ScHfYTi5 (Amm2)

This crystal was modelled from ScHfZr6 (Amm2) by replacing 83.3% of the Zr by Ti in an ordered pattern, then replacing Zr by Y.

How was it computed?
The geometry is from r2SCAN (VASP, 500 eV cutoff) under symmetry constraints. Values from PBEsol (GPAW) and the machine-learned potential MACE-MPA-0 follow a separate relaxation.

Computing times, on virtual CPUs of a shared Intel Xeon server
Method | k-points | One run
r2SCAN (VASP) | 8×8×8 | not given
PBEsol (GPAW) | 8×8×8 | 2.8 min on 8 CPUs
MACE-MPA-0 | n/a | under 1 s on 1 CPU
One run is the wall time to compute the 8-atom cell from scratch, at fixed geometry with those k-points, plus any analysis of its bands, orbitals and charges, which differs between methods.

The density of states is a broadened average over interpolated bands, and can be 20% or more from the value at the Fermi level itself.

What does the calculation predict?
Property | r2SCAN | PBEsol | MACE-MPA-0
Formation energy (eV/atom) | 0.117 | 0.105 | 0.120
Volume per atom (Å³) | 20.32 | 19.49 | 19.95
Bulk modulus (GPa) | n/a | n/a | 89
Density of states at E_F (states/eV per atom) | 0.87 | 0.95 | n/a

It has no band gap in r2SCAN, and the states at the Fermi level are mainly Ti d.

What is known of its stability?
At 0 K, MACE-MPA-0 finds no imaginary vibration in a supercell of 64 atoms. In r2SCAN it is unstable against its elements.

Where are the atoms?
data_ScHfYTi5
_symmetry_space_group_name_H-M 'Amm2'
_symmetry_Int_Tables_number 38
_cell_length_a 4.806
_cell_length_b 6.272
_cell_length_c 10.788
_cell_angle_alpha 90
_cell_angle_beta 90
_cell_angle_gamma 90
loop_
_atom_site_label
_atom_site_fract_x
_atom_site_fract_y
_atom_site_fract_z
Sc1 0 0 0.0062
Y1 0.5 0 0.8282
Ti1 0.5 0 0.3274
Ti2 0 0.229 0.2457
Ti3 0.5 0.2462 0.0886
Hf1 0 0 0.5003